Relaxed structures: HgS

In HgS, one S atom in 16 was replaced by N, P or Cl. All runs used one cell of 32 atoms, in which the atoms and the lattice relaxed.

N substituting for S in HgS (F-43m), 1 in 16, relaxed in r2SCAN (our DFT code):
{"group": "I-43m", "cell": {"a": 11.742}, "sites": [["Hg", "8c", 0.1075, 0.1075, 0.8925], ["Hg", "24g", 0.1253, 0.3728, 0.6272], ["N", "2a", 0, 0, 0], ["S", "6b", 0, 0, 0.5], ["S", "24g", 0.0025, 0.2464, 0.7536]]}

N substituting for S in HgS (F-43m), 1 in 16, relaxed in PBEsol (our DFT code):
{"group": "I-43m", "cell": {"a": 11.637}, "sites": [["Hg", "8c", 0.108, 0.108, 0.892], ["Hg", "24g", 0.1253, 0.3729, 0.6271], ["N", "2a", 0, 0, 0], ["S", "6b", 0, 0, 0.5], ["S", "24g", 0.0025, 0.2464, 0.7536]]}

N substituting for S in HgS (F-43m), 1 in 16, relaxed in HSE06 (our DFT code):
{"group": "I-43m", "cell": {"a": 11.727}, "sites": [["Hg", "8c", 0.1075, 0.1075, 0.8925], ["Hg", "24g", 0.1253, 0.3729, 0.6271], ["N", "2a", 0, 0, 0], ["S", "6b", 0, 0, 0.5], ["S", "24g", 0.0021, 0.2466, 0.7534]]}

P substituting for S in HgS (F-43m), 1 in 16, relaxed in r2SCAN (our DFT code):
{"group": "I-43m", "cell": {"a": 11.843}, "sites": [["Hg", "8c", 0.1192, 0.1192, 0.8808], ["Hg", "24g", 0.1241, 0.1241, 0.372], ["P", "2a", 0, 0, 0], ["S", "6b", 0, 0, 0.5], ["S", "24g", 0.0024, 0.2509, 0.7491]]}

P substituting for S in HgS (F-43m), 1 in 16, relaxed in PBEsol (our DFT code):
{"group": "I-43m", "cell": {"a": 11.737}, "sites": [["Hg", "8c", 0.1198, 0.1198, 0.8802], ["Hg", "24g", 0.1242, 0.1242, 0.3725], ["P", "2a", 0, 0, 0], ["S", "6b", 0, 0, 0.5], ["S", "24g", 0.0022, 0.2507, 0.7493]]}

P substituting for S in HgS (F-43m), 1 in 16, relaxed in HSE06 (our DFT code):
{"group": "I-43m", "cell": {"a": 11.831}, "sites": [["Hg", "8c", 0.1194, 0.1194, 0.8806], ["Hg", "24g", 0.1244, 0.1244, 0.3728], ["P", "2a", 0, 0, 0], ["S", "6b", 0, 0, 0.5], ["S", "24g", 0.0017, 0.2509, 0.7491]]}

Cl substituting for S in HgS (F-43m), 1 in 16, relaxed in r2SCAN (our DFT code):
{"group": "I-43m", "cell": {"a": 11.933}, "sites": [["Cl", "2a", 0, 0, 0], ["Hg", "8c", 0.1405, 0.1405, 0.8595], ["Hg", "24g", 0.1227, 0.3756, 0.6244], ["S", "6b", 0, 0, 0.5], ["S", "24g", 0.0026, 0.2505, 0.2505]]}

Cl substituting for S in HgS (F-43m), 1 in 16, relaxed in PBEsol (our DFT code):
{"group": "I-43m", "cell": {"a": 11.822}, "sites": [["Cl", "2a", 0, 0, 0], ["Hg", "8c", 0.1396, 0.1396, 0.8604], ["Hg", "24g", 0.1227, 0.3754, 0.6246], ["S", "6b", 0, 0, 0.5], ["S", "24g", 0.0027, 0.2505, 0.2505]]}

Cl substituting for S in HgS (F-43m), 1 in 16, relaxed in vdW-DF3-opt1 (Quantum ESPRESSO):
{"group": "I-43m", "cell": {"a": 11.899}, "sites": [["Cl", "2a", 0, 0, 0], ["Hg", "8c", 0.1393, 0.1393, 0.8607], ["Hg", "24g", 0.122, 0.3751, 0.6249], ["S", "6b", 0, 0, 0.5], ["S", "24g", 0.0031, 0.2502, 0.2502]]}
